Relaxed structures: Ag3Cl2Br

In Ag3Cl2Br, every Ag atom was replaced by K, Cu or Au. Each began in the structure of Ag3Cl2Br, and the atoms and the lattice relaxed within its symmetry.

K3Cl2Br (I4/mmm), relaxed in PBEsol (Quantum ESPRESSO):
{"group": "I4/mmm", "cell": {"a": 4.495, "c": 19.02}, "sites": [["Br", "2b", 0, 0, 0.5], ["Cl", "4e", 0, 0, 0.1669], ["K", "2a", 0, 0, 0], ["K", "4e", 0, 0, 0.3299]]}
